Relaxed structures: SnSiC2

Biaxial strain was applied to SnSiC2 in the (0001) plane. Positive strain is tensile. Indices refer to the conventional cell of the ordered crystal (R3m). The atoms and the rest of the lattice relaxed, so that the only stress is the imposed one.

SnSiC2 (R3m), +0.8% biaxial strain in the (0001) plane, relaxed in PBEsol (VASP):
{"group": "R3m", "cell": {"a": 3.349, "c": 16.341}, "sites": [["C", "3a", 0, 0, 0.51], ["C", "3a", 0, 0, 0.9911], ["Si", "3a", 0, 0, 0.6233], ["Sn", "3a", 0, 0, 0.1256]]}

SnSiC2 (R3m), +1.6% biaxial strain in the (0001) plane, relaxed in PBEsol (VASP):
{"group": "R3m", "cell": {"a": 3.376, "c": 16.3}, "sites": [["C", "3a", 0, 0, 0.5096], ["C", "3a", 0, 0, 0.991], ["Si", "3a", 0, 0, 0.6234], ["Sn", "3a", 0, 0, 0.1259]]}

SnSiC2 (R3m), +2.4% biaxial strain in the (0001) plane, relaxed in PBEsol (VASP):
{"group": "R3m", "cell": {"a": 3.402, "c": 16.26}, "sites": [["C", "3a", 0, 0, 0.009], ["C", "3a", 0, 0, 0.4907], ["Si", "3a", 0, 0, 0.3766], ["Sn", "3a", 0, 0, 0.8737]]}

SnSiC2 (R3m), +2.4% biaxial strain in the (0001) plane, other dimensions held, relaxed in PBEsol (VASP):
{"group": "R3m", "cell": {"a": 3.402, "c": 16.383}, "sites": [["C", "3a", 0, 0, 0.0089], ["C", "3a", 0, 0, 0.4905], ["Si", "3a", 0, 0, 0.3767], ["Sn", "3a", 0, 0, 0.8739]]}
